Relaxed structures: RuCoAl

In RuCoAl, every Co atom was replaced by Cu or Rh. Each began in the structure of RuCoAl, and the atoms and the lattice relaxed within its symmetry.

RuCoAl (Cmcm), spin-polarized, relaxed in LDA (VASP):
{"group": "Cmcm", "cell": {"a": 4.127, "b": 8.4, "c": 4.215}, "sites": [["Al", "4c", 0, 0.4089, 0.25], ["Co", "4c", 0, 0.0667, 0.25], ["Ru", "4c", 0, 0.2576, 0.75]]}

RuCuAl (Cmcm), unstable to distortion according to a learned potential, relaxed in PBEsol (our DFT code):
{"group": "Cmcm", "cell": {"a": 4.337, "b": 8.233, "c": 4.352}, "sites": [["Al", "4c", 0, 0.4037, 0.75], ["Cu", "4c", 0, 0.072, 0.75], ["Ru", "4c", 0, 0.262, 0.25]]}

RuCuAl (Cmcm), unstable to distortion according to a learned potential, relaxed in r2SCAN+rVV10 (our DFT code):
{"group": "Cmcm", "cell": {"a": 4.342, "b": 8.224, "c": 4.352}, "sites": [["Al", "4c", 0, 0.4038, 0.75], ["Cu", "4c", 0, 0.0717, 0.75], ["Ru", "4c", 0, 0.2622, 0.25]]}

RuCuAl (Cmcm), unstable to distortion according to a learned potential, relaxed in HSE06 (our DFT code):
{"group": "Cmcm", "cell": {"a": 4.409, "b": 8.128, "c": 4.394}, "sites": [["Al", "4c", 0, 0.4002, 0.25], ["Cu", "4c", 0, 0.072, 0.25], ["Ru", "4c", 0, 0.2645, 0.75]]}

RuCuAl (Cmcm), unstable to distortion according to a learned potential, relaxed in LDA (SIESTA):
{"group": "Cmcm", "cell": {"a": 4.279, "b": 8.26, "c": 4.297}, "sites": [["Al", "4c", 0, 0.4049, 0.75], ["Cu", "4c", 0, 0.0714, 0.75], ["Ru", "4c", 0, 0.2607, 0.25]]}

RuRhAl (Cmcm), unstable to distortion according to a learned potential, relaxed in r2SCAN (our DFT code):
{"group": "Cmcm", "cell": {"a": 4.248, "b": 8.69, "c": 4.498}, "sites": [["Al", "4c", 0, 0.4044, 0.75], ["Rh", "4c", 0, 0.0671, 0.75], ["Ru", "4c", 0, 0.2535, 0.25]]}

RuRhAl (Cmcm), unstable to distortion according to a learned potential, relaxed in LDA (VASP):
{"group": "Cmcm", "cell": {"a": 4.23, "b": 8.525, "c": 4.477}, "sites": [["Al", "4c", 0, 0.4045, 0.75], ["Rh", "4c", 0, 0.0672, 0.75], ["Ru", "4c", 0, 0.2538, 0.25]]}

RuRhAl (Cmcm), unstable to distortion according to a learned potential, relaxed in r2SCAN+rVV10 (our DFT code):
{"group": "Cmcm", "cell": {"a": 4.239, "b": 8.669, "c": 4.485}, "sites": [["Al", "4c", 0, 0.4047, 0.25], ["Rh", "4c", 0, 0.0673, 0.25], ["Ru", "4c", 0, 0.2535, 0.75]]}

RuRhAl (Cmcm), unstable to distortion according to a learned potential, relaxed in HSE06 (our DFT code):
{"group": "Cmcm", "cell": {"a": 4.21, "b": 8.726, "c": 4.471}, "sites": [["Al", "4c", 0, 0.4022, 0.25], ["Rh", "4c", 0, 0.0665, 0.25], ["Ru", "4c", 0, 0.2521, 0.75]]}

RuRhAl (Cmcm), held on the lattice of RuCoAl, relaxed in r2SCAN (our DFT code):
{"group": "Cmcm", "cell": {"a": 4.217, "b": 8.697, "c": 4.223}, "sites": [["Al", "4c", 0, 0.4068, 0.75], ["Rh", "4c", 0, 0.0693, 0.75], ["Ru", "4c", 0, 0.2535, 0.25]]}

RuRhAl (Cmcm), held on the lattice of RuCoAl, relaxed in r2SCAN+rVV10 (our DFT code):
{"group": "Cmcm", "cell": {"a": 4.205, "b": 8.675, "c": 4.212}, "sites": [["Al", "4c", 0, 0.4071, 0.25], ["Rh", "4c", 0, 0.0695, 0.25], ["Ru", "4c", 0, 0.2535, 0.75]]}

RuRhAl (Cmcm), held on the lattice of RuCoAl, relaxed in HSE06 (our DFT code):
{"group": "Cmcm", "cell": {"a": 4.265, "b": 8.744, "c": 4.259}, "sites": [["Al", "4c", 0, 0.4034, 0.75], ["Rh", "4c", 0, 0.068, 0.75], ["Ru", "4c", 0, 0.2522, 0.25]]}

RuRhAl (Cmcm), held on the lattice of RuCoAl, relaxed in LDA (SIESTA):
{"group": "Cmcm", "cell": {"a": 4.109, "b": 8.465, "c": 4.199}, "sites": [["Al", "4c", 0, 0.4082, 0.25], ["Rh", "4c", 0, 0.0697, 0.25], ["Ru", "4c", 0, 0.2536, 0.75]]}
